Relaxed structures from a DFT study of SiGe (F-43m) with Bi on 0.926% of the Si sites (2.2×10²⁰ cm⁻³); ordered alloy, periodic array of neutral dopants, at the undoped r2SCAN lattice

They can include metastable forms, forms that only their symmetry keeps from distorting, and reference structures, such as a clean host or a free molecule. Many lattices were held, and may come from another functional.

A doped cell (1 Bi, 108 Ge and 107 Si atoms), relaxed in r2SCAN on the undoped crystal's lattice:
216
Lattice="16.6404 0 0 0 16.6404 0 0 0 16.6404" pbc="T T T"
Ge 0.001 -0.001 -0.001
Ge 8.319 8.321 -0.001
Si 12.493 1.34 1.34
Si 15.301 4.148 1.34
Si 9.66 4.173 1.34
Si 12.468 6.98 1.34
Si 1.391 1.383 1.383
Si 6.926 1.384 1.384
Si 4.16 4.16 1.384
Si 1.394 6.936 1.384
Si 6.929 6.937 1.383
Si 4.16 9.709 1.384
Si 9.704 9.711 1.383
Si 15.257 9.714 1.384
Si 1.389 12.481 1.384
Si 6.932 12.48 1.384
Si 12.48 12.48 1.384
Si 9.704 15.246 1.384
Si 15.257 15.249 1.383
Si 4.16 15.252 1.384
Ge 10.932 2.612 2.612
Ge 14.028 5.708 2.612
Ge 0.012 2.775 2.775
Ge 5.542 2.771 2.771
Ge 2.778 5.549 2.771
Ge 8.308 5.545 2.775
Ge 5.544 8.323 2.772
Ge 11.095 8.332 2.775
Ge 0.03 8.35 2.767
Ge 2.781 11.102 2.77
Ge 8.318 11.097 2.772
Ge 13.869 11.099 2.771
Ge 0.002 13.864 2.772
Ge 5.539 13.859 2.77
Ge 11.091 13.862 2.771
Ge 2.777 16.638 2.772
Ge 8.29 16.61 2.767
Ge 13.865 16.628 2.775
Si 15.301 1.34 4.148
Si 9.66 6.98 4.148
Si 9.66 1.34 4.173
Si 4.16 1.384 4.16
Si 1.398 4.16 4.16
Si 6.922 4.16 4.16
Bi 12.48 4.16 4.16
Si 4.16 6.936 4.16
Si 15.301 6.98 4.173
Si 1.405 9.725 4.163
Si 6.916 9.725 4.157
Si 12.48 9.718 4.16
Si 4.16 12.48 4.16
Si 9.704 12.48 4.16
Si 15.256 12.48 4.16
Si 1.405 15.236 4.157
Si 6.916 15.236 4.163
Si 12.48 15.242 4.16
Ge 2.778 2.771 5.549
Ge 8.308 2.775 5.545
Ge 0.012 5.545 5.545
Ge 5.542 5.549 5.549
Ge 2.777 8.323 5.548
Ge 13.865 8.332 5.545
Ge 0.002 11.097 5.548
Ge 5.539 11.102 5.55
Ge 11.091 11.099 5.549
Ge 2.781 13.859 5.55
Ge 8.318 13.864 5.548
Ge 13.869 13.862 5.549
Ge 5.544 16.638 5.548
Ge 11.095 16.628 5.545
Ge 8.29 8.35 5.553
Ge 0.03 16.61 5.553
Ge 14.028 2.612 5.708
Ge 10.932 5.708 5.708
Si 1.394 1.384 6.936
Si 6.929 1.383 6.937
Si 4.16 4.16 6.936
Si 1.391 6.937 6.937
Si 6.926 6.936 6.936
Si 4.16 9.709 6.936
Si 9.704 9.714 6.936
Si 15.257 9.711 6.937
Si 1.389 12.48 6.936
Si 6.932 12.481 6.936
Si 12.48 12.48 6.936
Si 9.704 15.249 6.937
Si 15.257 15.246 6.936
Si 4.16 15.252 6.936
Si 12.468 1.34 6.98
Si 9.66 4.148 6.98
Si 15.301 4.173 6.98
Si 12.493 6.98 6.98
Ge 8.319 -0.001 8.321
Ge 5.544 2.772 8.323
Ge 11.095 2.775 8.332
Ge 2.777 5.548 8.323
Ge 13.865 5.545 8.332
Ge 0.001 8.321 8.321
Ge 5.545 8.324 8.324
Ge 2.773 11.094 8.322
Ge 8.317 11.095 8.324
Ge 13.868 11.097 8.323
Ge 0.004 13.866 8.324
Ge 5.547 13.867 8.322
Ge 11.092 13.864 8.323
Ge 2.775 16.637 8.324
Ge 0.03 2.767 8.35
Ge 8.29 5.553 8.35
Ge 11.087 8.35 8.35
Ge 13.874 16.61 8.35
Si 4.16 1.384 9.709
Si 9.704 1.383 9.711
Si 15.257 1.384 9.714
Si 1.405 4.163 9.725
Si 6.916 4.157 9.725
Si 12.48 4.16 9.718
Si 4.16 6.936 9.709
Si 9.704 6.936 9.714
Si 15.257 6.937 9.711
Si 1.388 9.708 9.708
Si 6.932 9.709 9.709
Si 12.484 9.725 9.725
Si 4.16 12.48 9.708
Si 9.704 12.481 9.709
Si 15.257 12.48 9.709
Si 12.477 15.236 9.725
Si 1.389 15.252 9.709
Si 6.933 15.253 9.708
Ge 2.781 2.77 11.102
Ge 8.318 2.772 11.097
Ge 13.869 2.771 11.099
Ge 0.002 5.548 11.097
Ge 5.539 5.55 11.102
Ge 11.091 5.549 11.099
Ge 2.773 8.322 11.094
Ge 8.317 8.324 11.095
Ge 13.868 8.323 11.097
Ge 0.002 11.094 11.094
Ge 5.545 11.095 11.095
Ge 11.091 11.102 11.102
Ge 2.775 13.865 11.095
Ge 8.318 13.867 11.094
Ge 13.87 13.859 11.102
Ge 0.004 16.637 11.095
Ge 5.547 16.638 11.094
Ge 11.092 16.638 11.097
Si 1.389 1.384 12.481
Si 6.932 1.384 12.48
Si 12.48 1.384 12.48
Si 4.16 4.16 12.48
Si 9.704 4.16 12.48
Si 15.256 4.16 12.48
Si 1.389 6.936 12.48
Si 6.932 6.936 12.481
Si 12.48 6.936 12.48
Si 4.16 9.708 12.48
Si 9.704 9.709 12.481
Si 15.257 9.709 12.48
Si 1.388 12.48 12.48
Si 6.933 12.48 12.48
Si 12.48 12.48 12.48
Si 4.16 15.253 12.48
Si 9.704 15.252 12.48
Si 15.257 15.252 12.481
Ge 0.002 2.772 13.864
Ge 5.539 2.77 13.859
Ge 11.091 2.771 13.862
Ge 2.781 5.55 13.859
Ge 8.318 5.548 13.864
Ge 13.869 5.549 13.862
Ge 0.004 8.324 13.866
Ge 5.547 8.322 13.867
Ge 11.092 8.323 13.864
Ge 2.775 11.095 13.865
Ge 8.318 11.094 13.867
Ge 13.87 11.102 13.859
Ge 0.002 13.867 13.867
Ge 5.545 13.865 13.865
Ge 11.091 13.859 13.859
Ge 2.773 16.638 13.867
Ge 8.317 16.637 13.866
Ge 13.868 16.638 13.864
Si 9.704 1.384 15.246
Si 15.257 1.383 15.249
Si 1.405 4.157 15.236
Si 6.916 4.163 15.236
Si 12.48 4.16 15.242
Si 9.704 6.937 15.249
Si 15.257 6.936 15.246
Si 12.477 9.725 15.236
Si 12.484 15.236 15.236
Si 4.16 1.384 15.252
Si 4.16 6.936 15.252
Si 1.389 9.709 15.252
Si 6.933 9.708 15.253
Si 4.16 12.48 15.253
Si 9.704 12.48 15.252
Si 15.257 12.481 15.252
Si 1.388 15.253 15.253
Si 6.932 15.252 15.252
Ge 2.777 2.772 16.638
Ge 8.29 2.767 16.61
Ge 13.865 2.775 16.628
Ge 5.544 5.548 16.638
Ge 11.095 5.545 16.628
Ge 0.03 5.553 16.61
Ge 2.775 8.324 16.637
Ge 13.874 8.35 16.61
Ge 0.004 11.095 16.637
Ge 5.547 11.094 16.638
Ge 11.092 11.097 16.638
Ge 2.773 13.867 16.638
Ge 8.317 13.866 16.637
Ge 13.868 13.864 16.638
Ge 5.545 16.637 16.637
Ge 11.087 16.61 16.61
